Crystal record: Sc4ZrN5 (I4/m)

This crystal was modelled from Y4ZrN5 (I4/m) by replacing Y by Sc.

Method
Structure relaxed by r2SCAN in a DFT program. Relaxed separately: PBEsol and the machine-learned potential PET-OMAD-S.

Computing times, on virtual CPUs of a shared AMD EPYC server
Method | k-points | One run
r2SCAN | 8×8×8 | 58 s on 1 CPU
PBEsol | 8×8×8 | 55 s on 1 CPU
r2SCAN+SOC | 8×8×8 | 2.2 min on 1 CPU
HSE06 | 8×8×8 | 70 s on 8 CPUs
PET-OMAD-S | n/a | under 1 s on 1 CPU
One run is the wall time to compute the 10-atom cell from scratch, at fixed geometry with those k-points, plus any analysis of its bands, orbitals and charges, which differs between methods.

The density of states is a broadened average over interpolated bands, and can be 20% or more from the value at the Fermi level itself.

Structure
The crystal is tetragonal (I4/m). Its primitive cell in POSCAR format:
Sc4ZrN5
1.0
-3.5687 3.5687 2.255
3.5687 -3.5687 2.255
3.5687 3.5687 -2.255
N Sc Zr
5 4 1
Direct
0.5 0.5 0
0.0992 0.7015 0.8007
0.9008 0.2985 0.1993
0.2985 0.0992 0.3977
0.7015 0.9008 0.6023
0.1983 0.4007 0.599
0.8017 0.5993 0.401
0.5993 0.1983 0.7975
0.4007 0.8017 0.2025
0 0 0

Stability
At 0 K, PBEsol finds no imaginary vibration at the zone centre.

Properties
Property | r2SCAN | PBEsol | PET-OMAD-S
Formation energy (eV/atom) | −2.190 | −2.091 | −2.114
Volume per atom (Å³) | 11.49 | 11.24 | 11.24
Bulk modulus (GPa) | 224 | 226 | 202
Density of states at E_F (states/eV per atom) | 0.14 | 0.14 | n/a
Shear modulus (GPa) | 175 | 174 | 170
Debye temperature from elasticity (K) | 866 | 863 | 851
Highest phonon at Γ (cm⁻¹) | n/a | 575 | 584

It has no band gap in r2SCAN, and the states at the Fermi level are mainly Sc d and Zr d. It has none in HSE06 either.